Relaxed structures: Nd2MnReGe2

In Nd2MnReGe2, every Ge atom was replaced by Si, Ga, Sn or Pb. Each began in the structure of Nd2MnReGe2, and the atoms and the lattice relaxed within its symmetry.

Nd2MnReGe2 (P-4m2), spin-polarized, relaxed in PBEsol (VASP):
{"group": "P-4m2", "cell": {"a": 4.025, "c": 7.344}, "sites": [["Ge", "2g", 0, 0.5, 0.791], ["Mn", "1b", 0.5, 0.5, 0], ["Nd", "2g", 0, 0.5, 0.338], ["Re", "1a", 0, 0, 0]]}

Nd2MnReSi2 (P-4m2), held on the lattice of Nd2MnReGe2, spin-polarized, relaxed in PBEsol (VASP):
{"group": "P-4m2", "cell": {"a": 4.024, "c": 7.346}, "sites": [["Mn", "1b", 0.5, 0.5, 0], ["Nd", "2g", 0, 0.5, 0.3294], ["Re", "1a", 0, 0, 0], ["Si", "2g", 0, 0.5, 0.8077]]}
